Crystal record: TmMnAl9 (P63/mmc)

The starting structure is that of CaNiAl9 (P63/mmc), with Ca replaced by Tm, and Ni replaced by Mn.

Method
VASP relaxed the atoms and the lattice in PBE, with PBE PAW potentials (Al, Mn_pv, Tm_3), a 520 eV cutoff, Gaussian smearing of 0.1 eV and 4×4×3 k-points along the computed cell's own vectors. The spins are collinear and spin–orbit coupling is left out, so no moment has an orbital part. An atom's moment is the part within a sphere round it, so the atoms' moments needn't add up to the cell's.

Computing times, on virtual CPUs of a shared server
Method | k-points | Work | Runs | Total CPU time
PBE (VASP) | 4×4×3 | 1 cell of 22 atoms, relaxed | 4 | 40 min
A total includes any relaxation, mostly from another method's geometry, and further runs for band edges, spin states, other properties or references, whose cells and meshes can differ.

A machine-learned potential finds that the relaxed structure, once disturbed, distorts and gains about 17 meV per atom or more. The 4f electrons of Tm are frozen in the core, as in Tm³⁺, so no computed moment includes theirs. By Hund's rules the free ion has 7 μB, from spin and orbit together, and a crystal's field can lower that. The PBE formation energy is against the pure elements, each relaxed by the same method, and has no fitted corrections. In a test on known compounds, such values lay typically 0.05 eV per atom from measured enthalpies, and over 0.18 in one case of ten. It doesn't show whether the crystal is stable against other compounds.

Results
Property | Method and value
Net spin moment of the 22-atom cell, without the 4f electrons of Tm | PBE gives 0.01 μB
Formation energy | PBE gives −0.137 eV/atom
Volume | PBE gives 17.48 Å³ per atom

In PBE the state given has no atom with a moment of 0.1 μB or more, and no gap or one of under 0.1 eV. Its spins started with sizes of 4 μB on Mn. The crystal was first relaxed from a start with parallel spins, and one other pattern of signs was then tried at that geometry. That ended with much the same moments as the first. An order that wasn't tried may lie lower. The relaxation kept the symmetry of the atoms and their starting spins. Any distortions of under 0.02 Å were then averaged out.

Structure
The crystal is hexagonal (P63/mmc). Its 22-atom cell in JSON:
{"lattice_angstrom": [[7.3335, 0.0, 0.0], [-3.6667, 6.351, 0.0], [0.0, 0.0, 8.2579]], "species": ["Al", "Al", "Al", "Al", "Al", "Al", "Al", "Al", "Al", "Al", "Al", "Al", "Al", "Al", "Al", "Al", "Al", "Al", "Mn", "Mn", "Tm", "Tm"], "fractional": [[0.9398, 0.4699, 0.75], [0.4699, 0.9398, 0.25], [0.4699, 0.5301, 0.25], [0.5301, 0.4699, 0.75], [0.5301, 0.0602, 0.75], [0.0602, 0.5301, 0.25], [0.414, 0.207, 0.0248], [0.207, 0.414, 0.5248], [0.207, 0.793, 0.5248], [0.793, 0.207, 0.0248], [0.793, 0.586, 0.0248], [0.586, 0.793, 0.9752], [0.207, 0.414, 0.9752], [0.586, 0.793, 0.5248], [0.207, 0.793, 0.9752], [0.793, 0.207, 0.4752], [0.414, 0.207, 0.4752], [0.793, 0.586, 0.4752], [0.6667, 0.3333, 0.25], [0.3333, 0.6667, 0.75], [0.0, 0.0, 0.75], [0.0, 0.0, 0.25]]}

Spin moments in μB, without the 4f electrons of Tm, in the same order of atoms:
PBE: 0.00 0.00 0.00 0.00 0.00 0.00 0.00 0.00 0.00 0.00 0.00 0.00 0.00 0.00 0.00 0.00 0.00 0.00 0.00 0.00 0.00 0.00